Zr3Fe2Sb3P (P63/mcm)

The starting structure is that of Zr5Sb3As (P63/mcm), with the Zr on one of its sites replaced by Fe, and As replaced by P.

Method
VASP relaxed the atoms and the lattice in PBE, with PBE PAW potentials (P, Fe_pv, Zr_sv, Sb), a 520 eV cutoff, Gaussian smearing of 0.1 eV and 4×4×5 k-points along the computed cell's own vectors. The spins are collinear and spin–orbit coupling is left out, so no moment has an orbital part. An atom's moment is the part within a sphere round it, so the atoms' moments needn't add up to the cell's. In a test, such moments on V to Ni lay typically 0.2 to 0.4 μB from measured ordered moments. In a test, a search of spin orders like the one below ended with antiparallel spins for three in four known antiferromagnets, and with parallel ones for seven in eight ferromagnets.

Computing times, on virtual CPUs of a shared Intel Xeon server
Method | k-points | Work | Runs | Total CPU time
PBE (VASP) | 4×4×5 | 1 cell of 18 atoms, relaxed | 7 | 1.9 h
A total includes any relaxation, mostly from another method's geometry, and further runs for band edges, spin states, other properties or references, whose cells and meshes can differ.

The PBE formation energy is against the pure elements, each relaxed by the same method, and has no fitted corrections. In a test on known compounds, such values lay typically 0.05 eV per atom from measured enthalpies, and over 0.18 in one case of ten. It doesn't show whether the crystal is stable against other compounds.

Structure
The crystal is hexagonal (P63/mcm). Its 18-atom cell in POSCAR format:
Zr3Fe2Sb3P
1.0
8.3988 0 0
-4.1994 7.2736 0
0 0 5.6877
P Fe Zr Sb
2 4 6 6
Direct
0 0 0
0 0 0.5
0.6667 0.3333 0
0.3333 0.6667 0
0.3333 0.6667 0.5
0.6667 0.3333 0.5
0.7459 0.7459 0.75
0.2541 0 0.75
0 0.2541 0.75
0.2541 0.2541 0.25
0.7459 0 0.25
0 0.7459 0.25
0.4044 0.4044 0.75
0.5956 0 0.75
0 0.5956 0.75
0.5956 0.5956 0.25
0.4044 0 0.25
0 0.4044 0.25

Spin moments in μB, in the same order of atoms:
PBE: 0.00 0.00 2.65 −2.65 −2.65 2.65 0.00 0.00 0.00 0.00 0.00 0.00 0.00 0.00 0.00 0.00 0.00 0.00

Results
Property | Method and value
Net spin moment of the 18-atom cell | PBE gives 0.00 μB
Formation energy | PBE gives −0.446 eV/atom
Volume | PBE gives 19.30 Å³ per atom

In PBE the state given has antiparallel spins that cancel, and no gap or one of under 0.1 eV. Its spins started with sizes of 3 μB on Fe. The crystal was first relaxed from a start with parallel spins, and two other patterns of signs were then tried at that geometry. The lower lay 62 meV per atom of Fe below the first state, so it was relaxed in its turn and is the one given. The first had parallel spins, with a net moment of 10.30 μB for this cell. An order that wasn't tried may lie lower. The relaxation kept the symmetry of the atoms and their starting spins. Any distortions of under 0.02 Å were then averaged out.